Relaxed structures: HfGeO4

In HfGeO4, every Hf atom was replaced by Ti or Zr. Each began in the structure of HfGeO4, and the atoms and the lattice relaxed within its symmetry.

TiGeO4 (Cmmm), held on the lattice of HfGeO4, relaxed in PBEsol (VASP):
{"group": "Cmmm", "cell": {"a": 6.499, "b": 6.627, "c": 3.043}, "sites": [["Ge", "2a", 0, 0, 0], ["O", "4g", 0.1951, 0.5, 0], ["O", "4j", 0, 0.1888, 0.5], ["Ti", "2c", 0, 0.5, 0.5]]}
